Relaxed structures: Ca2Pd9Sb4

One point defect at a time was put into Ca2Pd9Sb4: Ca vacancy; Pd vacancy (next to 3 Ca, 5 Pd and 3 Sb); Pd interstitial. The perfect cell has 45 atoms. Its lattice was held, and the atoms relaxed.

A neutral Ca vacancy in Ca2Pd9Sb4 (P-3m1), 45-atom cell, relaxed in r2SCAN:
{"group": "P31m", "cell": {"a": 7.806, "c": 16.291}, "sites": [["Ca", "2b", "1/3", "2/3", 0.2478], ["Ca", "3c", 0, 0.3354, 0.7422], ["Pd", "1a", 0, 0, 0.2281], ["Pd", "1a", 0, 0, 0.431], ["Pd", "2b", "1/3", "2/3", 0.0596], ["Pd", "2b", "1/3", "2/3", 0.4401], ["Pd", "3c", 0, 0.3328, 0.5432], ["Pd", "3c", 0, 0.4123, 0.958], ["Pd", "3c", 0, 0.6394, 0.1573], ["Pd", "3c", 0, 0.6684, 0.8336], ["Pd", "3c", 0, 0.6701, 0.6381], ["Pd", "3c", 0, 0.6763, 0.3398], ["Pd", "3c", 0, 0.7745, 0.0009], ["Sb", "1a", 0, 0, 0.5936], ["Sb", "1a", 0, 0, 0.8762], ["Sb", "2b", "1/3", "2/3", 0.6028], ["Sb", "2b", "1/3", "2/3", 0.8819], ["Sb", "3c", 0, 0.3004, 0.1152], ["Sb", "3c", 0, 0.3406, 0.3803]]}

A neutral Ca vacancy in Ca2Pd9Sb4 (P-3m1), 45-atom cell, relaxed in PBEsol:
{"group": "P31m", "cell": {"a": 7.752, "c": 16.083}, "sites": [["Ca", "2b", "1/3", "2/3", 0.2474], ["Ca", "3c", 0, 0.335, 0.7425], ["Pd", "1a", 0, 0, 0.2335], ["Pd", "1a", 0, 0, 0.4306], ["Pd", "2b", "1/3", "2/3", 0.0592], ["Pd", "2b", "1/3", "2/3", 0.4395], ["Pd", "3c", 0, 0.3336, 0.543], ["Pd", "3c", 0, 0.409, 0.9573], ["Pd", "3c", 0, 0.6378, 0.1579], ["Pd", "3c", 0, 0.668, 0.8325], ["Pd", "3c", 0, 0.67, 0.639], ["Pd", "3c", 0, 0.6755, 0.3391], ["Pd", "3c", 0, 0.7705, 0.0004], ["Sb", "1a", 0, 0, 0.5944], ["Sb", "1a", 0, 0, 0.8769], ["Sb", "2b", "1/3", "2/3", 0.6037], ["Sb", "2b", "1/3", "2/3", 0.8818], ["Sb", "3c", 0, 0.2969, 0.1164], ["Sb", "3c", 0, 0.3394, 0.3786]]}

A neutral Pd vacancy (next to 3 Ca, 5 Pd and 3 Sb) in Ca2Pd9Sb4 (P-3m1), 45-atom cell, relaxed in r2SCAN:
{"group": "P31m", "cell": {"a": 7.806, "c": 16.291}, "sites": [["Ca", "3c", 0, 0.3185, 0.2509], ["Ca", "3c", 0, 0.6939, 0.746], ["Pd", "1a", 0, 0, 0.0529], ["Pd", "1a", 0, 0, 0.3851], ["Pd", "1a", 0, 0, 0.6104], ["Pd", "1a", 0, 0, 0.8708], ["Pd", "2b", "1/3", "2/3", 0.1574], ["Pd", "2b", "1/3", "2/3", 0.3437], ["Pd", "2b", "1/3", "2/3", 0.6487], ["Pd", "2b", "1/3", "2/3", 0.8214], ["Pd", "2b", "1/3", "2/3", 0.9862], ["Pd", "3c", 0, 0.3411, 0.446], ["Pd", "3c", 0, 0.3595, 0.0592], ["Pd", "3c", 0, 0.6625, 0.5468], ["Pd", "3c", 0, 0.6904, 0.9515], ["Sb", "3c", 0, 0.3402, 0.6078], ["Sb", "3c", 0, 0.3506, 0.8889], ["Sb", "3c", 0, 0.6627, 0.3845], ["Sb", "3c", 0, 0.6788, 0.1177]]}

A neutral Pd vacancy (next to 3 Ca, 5 Pd and 3 Sb) in Ca2Pd9Sb4 (P-3m1), 45-atom cell, relaxed in PBEsol:
{"group": "P31m", "cell": {"a": 7.752, "c": 16.083}, "sites": [["Ca", "3c", 0, 0.3165, 0.2511], ["Ca", "3c", 0, 0.6952, 0.7458], ["Pd", "1a", 0, 0, 0.0503], ["Pd", "1a", 0, 0, 0.3932], ["Pd", "1a", 0, 0, 0.6065], ["Pd", "1a", 0, 0, 0.8703], ["Pd", "2b", "1/3", "2/3", 0.1585], ["Pd", "2b", "1/3", "2/3", 0.3428], ["Pd", "2b", "1/3", "2/3", 0.6482], ["Pd", "2b", "1/3", "2/3", 0.8212], ["Pd", "2b", "1/3", "2/3", 0.9872], ["Pd", "3c", 0, 0.3437, 0.4459], ["Pd", "3c", 0, 0.3597, 0.0598], ["Pd", "3c", 0, 0.6627, 0.5462], ["Pd", "3c", 0, 0.69, 0.9511], ["Sb", "3c", 0, 0.3404, 0.6087], ["Sb", "3c", 0, 0.3517, 0.8886], ["Sb", "3c", 0, 0.6631, 0.3825], ["Sb", "3c", 0, 0.6798, 0.1188]]}

A neutral Pd interstitial in Ca2Pd9Sb4 (P-3m1), 45-atom cell, relaxed in r2SCAN:
{"group": "C2", "cell": {"a": 7.806, "b": 13.52, "c": 16.291, "beta": 90.0}, "sites": [["Ca", "4c", 0.1619, 0.1671, 0.2531], ["Ca", "4c", 0.169, 0.8361, 0.2532], ["Ca", "4c", 0.169, 0.4981, 0.2531], ["Pd", "2a", 0, 0.0004, 0], ["Pd", "2a", 0, 0.3336, 0], ["Pd", "2a", 0, 0.6673, 0], ["Pd", "2b", 0, 0.667, 0.5], ["Pd", "4c", 0, 0.3338, 0.1663], ["Pd", "4c", 0, 0.6671, 0.8351], ["Pd", "4c", 0, 0.0004, 0.3548], ["Pd", "4c", 0, 0.6671, 0.663], ["Pd", "4c", 0, 0.3338, 0.6452], ["Pd", "4c", 0, 0.0004, 0.8337], ["Pd", "4c", 0.1603, 0.1671, 0.4479], ["Pd", "4c", 0.1654, 0.167, 0.06], ["Pd", "4c", 0.1671, 0.4998, 0.0598], ["Pd", "4c", 0.1674, 0.8345, 0.0601], ["Pd", "4c", 0.1698, 0.8369, 0.4479], ["Pd", "4c", 0.1699, 0.4972, 0.4479], ["Sb", "4c", 0.1651, 0.502, 0.6114], ["Sb", "4c", 0.1651, 0.8322, 0.6115], ["Sb", "4c", 0.1658, 0.5012, 0.8885], ["Sb", "4c", 0.1659, 0.833, 0.8887], ["Sb", "4c", 0.1683, 0.1671, 0.8886], ["Sb", "4c", 0.1698, 0.1671, 0.6114]]}

A neutral Pd interstitial in Ca2Pd9Sb4 (P-3m1), 45-atom cell, relaxed in PBEsol:
{"group": "C2", "cell": {"a": 7.752, "b": 13.427, "c": 16.083, "beta": 90.0}, "sites": [["Ca", "4c", 0.162, 0.1671, 0.2532], ["Ca", "4c", 0.169, 0.8361, 0.2532], ["Ca", "4c", 0.1691, 0.4981, 0.2531], ["Pd", "2a", 0, 0.0004, 0], ["Pd", "2a", 0, 0.3336, 0], ["Pd", "2a", 0, 0.6673, 0], ["Pd", "2b", 0, 0.6671, 0.5], ["Pd", "4c", 0, 0.0004, 0.1673], ["Pd", "4c", 0, 0.0004, 0.3546], ["Pd", "4c", 0.0001, 0.3337, 0.1673], ["Pd", "4c", 0.0001, 0.6671, 0.3367], ["Pd", "4c", 0.0001, 0.6671, 0.1651], ["Pd", "4c", 0.0001, 0.3338, 0.3546], ["Pd", "4c", 0.1603, 0.1671, 0.4478], ["Pd", "4c", 0.1657, 0.167, 0.0605], ["Pd", "4c", 0.167, 0.4999, 0.0602], ["Pd", "4c", 0.1673, 0.8344, 0.0605], ["Pd", "4c", 0.1699, 0.4973, 0.4477], ["Pd", "4c", 0.1699, 0.837, 0.4478], ["Sb", "4c", 0.1648, 0.832, 0.6124], ["Sb", "4c", 0.1649, 0.5022, 0.6124], ["Sb", "4c", 0.1659, 0.5011, 0.8879], ["Sb", "4c", 0.1661, 0.8332, 0.8882], ["Sb", "4c", 0.1679, 0.1671, 0.8882], ["Sb", "4c", 0.1702, 0.1671, 0.6124]]}
